Relaxed structures: AuIrS2

A uniaxial stress strained AuIrS2 along [0001]. Positive strain is tensile. Indices refer to the conventional cell of the ordered crystal (R-3m). The atoms and the rest of the lattice relaxed, so that the only stress is the imposed one.

AuIrS2 (R-3m), relaxed in r2SCAN-L (VASP):
{"group": "R-3m", "cell": {"a": 3.601, "c": 20.943}, "sites": [["Au", "3a", 0, 0, 0], ["Ir", "3b", 0, 0, 0.5], ["S", "6c", 0, 0, 0.1109]]}

AuIrS2 (R-3m), -2% uniaxial strain along [0001], relaxed in HSE06 (VASP):
{"group": "R-3m", "cell": {"a": 3.618, "c": 20.256}, "sites": [["Au", "3a", 0, 0, 0], ["Ir", "3b", 0, 0, 0.5], ["S", "6c", 0, 0, 0.1121]]}

AuIrS2 (R-3m), -2% uniaxial strain along [0001], relaxed in PBEsol (Quantum ESPRESSO):
{"group": "R-3m", "cell": {"a": 3.591, "c": 20.203}, "sites": [["Au", "3a", 0, 0, 0], ["Ir", "3b", 0, 0, 0.5], ["S", "6c", 0, 0, 0.1121]]}

AuIrS2 (R-3m), -2% uniaxial strain along [0001], relaxed in r2SCAN (VASP):
{"group": "R-3m", "cell": {"a": 3.616, "c": 20.346}, "sites": [["Au", "3a", 0, 0, 0], ["Ir", "3b", 0, 0, 0.5], ["S", "6c", 0, 0, 0.1116]]}

AuIrS2 (R-3m), -2% uniaxial strain along [0001], relaxed in r2SCAN-L (VASP):
{"group": "R-3m", "cell": {"a": 3.63, "c": 20.522}, "sites": [["Au", "3a", 0, 0, 0], ["Ir", "3b", 0, 0, 0.5], ["S", "6c", 0, 0, 0.1116]]}

AuIrS2 (R-3m), -1% uniaxial strain along [0001], relaxed in HSE06 (VASP):
{"group": "R-3m", "cell": {"a": 3.604, "c": 20.463}, "sites": [["Au", "3a", 0, 0, 0], ["Ir", "3b", 0, 0, 0.5], ["S", "6c", 0, 0, 0.1118]]}

AuIrS2 (R-3m), -1% uniaxial strain along [0001], relaxed in PBEsol (Quantum ESPRESSO):
{"group": "R-3m", "cell": {"a": 3.575, "c": 20.409}, "sites": [["Au", "3a", 0, 0, 0], ["Ir", "3b", 0, 0, 0.5], ["S", "6c", 0, 0, 0.1116]]}

AuIrS2 (R-3m), -1% uniaxial strain along [0001], relaxed in r2SCAN (VASP):
{"group": "R-3m", "cell": {"a": 3.602, "c": 20.553}, "sites": [["Au", "3a", 0, 0, 0], ["Ir", "3b", 0, 0, 0.5], ["S", "6c", 0, 0, 0.1112]]}

AuIrS2 (R-3m), -1% uniaxial strain along [0001], relaxed in r2SCAN-L (VASP):
{"group": "R-3m", "cell": {"a": 3.615, "c": 20.732}, "sites": [["Au", "3a", 0, 0, 0], ["Ir", "3b", 0, 0, 0.5], ["S", "6c", 0, 0, 0.1112]]}

AuIrS2 (R-3m), +1% uniaxial strain along [0001], relaxed in HSE06 (VASP):
{"group": "R-3m", "cell": {"a": 3.578, "c": 20.876}, "sites": [["Au", "3a", 0, 0, 0], ["Ir", "3b", 0, 0, 0.5], ["S", "6c", 0, 0, 0.1111]]}

AuIrS2 (R-3m), +1% uniaxial strain along [0001], relaxed in PBEsol (Quantum ESPRESSO):
{"group": "R-3m", "cell": {"a": 3.544, "c": 20.822}, "sites": [["Au", "3a", 0, 0, 0], ["Ir", "3b", 0, 0, 0.5], ["S", "6c", 0, 0, 0.1109]]}

AuIrS2 (R-3m), +1% uniaxial strain along [0001], relaxed in r2SCAN (VASP):
{"group": "R-3m", "cell": {"a": 3.574, "c": 20.969}, "sites": [["Au", "3a", 0, 0, 0], ["Ir", "3b", 0, 0, 0.5], ["S", "6c", 0, 0, 0.1105]]}

AuIrS2 (R-3m), +1% uniaxial strain along [0001], relaxed in r2SCAN-L (VASP):
{"group": "R-3m", "cell": {"a": 3.587, "c": 21.151}, "sites": [["Au", "3a", 0, 0, 0], ["Ir", "3b", 0, 0, 0.5], ["S", "6c", 0, 0, 0.1106]]}

AuIrS2 (R-3m), +2% uniaxial strain along [0001], relaxed in HSE06 (VASP):
{"group": "R-3m", "cell": {"a": 3.565, "c": 21.083}, "sites": [["Au", "3a", 0, 0, 0], ["Ir", "3b", 0, 0, 0.5], ["S", "6c", 0, 0, 0.1108]]}

AuIrS2 (R-3m), +2% uniaxial strain along [0001], relaxed in PBEsol (Quantum ESPRESSO):
{"group": "R-3m", "cell": {"a": 3.53, "c": 21.028}, "sites": [["Au", "3a", 0, 0, 0], ["Ir", "3b", 0, 0, 0.5], ["S", "6c", 0, 0, 0.1106]]}

AuIrS2 (R-3m), +2% uniaxial strain along [0001], relaxed in r2SCAN (VASP):
{"group": "R-3m", "cell": {"a": 3.561, "c": 21.176}, "sites": [["Au", "3a", 0, 0, 0], ["Ir", "3b", 0, 0, 0.5], ["S", "6c", 0, 0, 0.1102]]}

AuIrS2 (R-3m), +2% uniaxial strain along [0001], relaxed in r2SCAN-L (VASP):
{"group": "R-3m", "cell": {"a": 3.574, "c": 21.36}, "sites": [["Au", "3a", 0, 0, 0], ["Ir", "3b", 0, 0, 0.5], ["S", "6c", 0, 0, 0.1103]]}

AuIrS2 (R-3m), +2% uniaxial strain along [0001], other dimensions held, relaxed in HSE06 (VASP):
{"group": "R-3m", "cell": {"a": 3.591, "c": 21.083}, "sites": [["Au", "3a", 0, 0, 0], ["Ir", "3b", 0, 0, 0.5], ["S", "6c", 0, 0, 0.1112]]}

AuIrS2 (R-3m), +2% uniaxial strain along [0001], other dimensions held, relaxed in PBEsol (Quantum ESPRESSO):
{"group": "R-3m", "cell": {"a": 3.559, "c": 21.028}, "sites": [["Au", "3a", 0, 0, 0], ["Ir", "3b", 0, 0, 0.5], ["S", "6c", 0, 0, 0.111]]}

AuIrS2 (R-3m), +2% uniaxial strain along [0001], other dimensions held, relaxed in r2SCAN (VASP):
{"group": "R-3m", "cell": {"a": 3.588, "c": 21.176}, "sites": [["Au", "3a", 0, 0, 0], ["Ir", "3b", 0, 0, 0.5], ["S", "6c", 0, 0, 0.1106]]}

AuIrS2 (R-3m), +2% uniaxial strain along [0001], other dimensions held, relaxed in r2SCAN-L (VASP):
{"group": "R-3m", "cell": {"a": 3.601, "c": 21.36}, "sites": [["Au", "3a", 0, 0, 0], ["Ir", "3b", 0, 0, 0.5], ["S", "6c", 0, 0, 0.1107]]}
